Pd2Au5Hg2 (C2/m)

This crystal was modelled from Pd2Au5Ag2 (C2/m) by replacing Ag by Hg.

We optimised the atoms and lattice with plane-wave r2SCAN in VASP, keeping the symmetry. For comparison we relaxed it with PBEsol (VASP), the machine-learned potential PET-OMAD-S and SOGGA (VASP).

Computing times, on virtual CPUs of a shared Intel Xeon server
Method | k-points | One run
r2SCAN (VASP) | 9×9×4 | 3.4 min on 8 CPUs
PBEsol (VASP) | 9×9×4 | 2.9 min on 2 CPUs
SOGGA (VASP) | 9×9×4 | 4.4 min on 2 CPUs
PET-OMAD-S | n/a | under 1 s on 1 CPU
One run is the wall time to compute the 9-atom cell from scratch, at fixed geometry with those k-points, plus any analysis of its bands, orbitals and charges, which differs between methods.

SOGGA is a GGA for solids, which keeps the gradient expansion to second order. The density of states is a broadened average over interpolated bands, and can be 20% or more from the value at the Fermi level itself.

Property | r2SCAN | PBEsol | PET-OMAD-S | SOGGA
Formation energy (eV/atom) | −0.046 | −0.058 | −0.073 | −0.069
Volume per atom (Å³) | 17.72 | 17.11 | 16.98 | 16.84
Bulk modulus (GPa) | n/a | n/a | 151 | n/a
Density of states within 0.4 eV of E_F (states/eV per atom) | 0.32 | 0.34 | n/a | 0.33

It has no band gap in r2SCAN.

At 0 K, PET-OMAD-S finds no imaginary vibration in a supercell of 72 atoms.

data_Pd2Au5Hg2
_symmetry_space_group_name_H-M 'C2/m'
_symmetry_Int_Tables_number 12
_cell_length_a 9.275
_cell_length_b 4.105
_cell_length_c 8.896
_cell_angle_alpha 90
_cell_angle_beta 109.69
_cell_angle_gamma 90
loop_
_atom_site_label
_atom_site_fract_x
_atom_site_fract_y
_atom_site_fract_z
Pd1 0.3318 0 0.1095
Hg1 0.0057 0 0.6775
Au1 0 0 0
Au2 0.3303 0 0.4417
Au3 0.6644 0 0.2101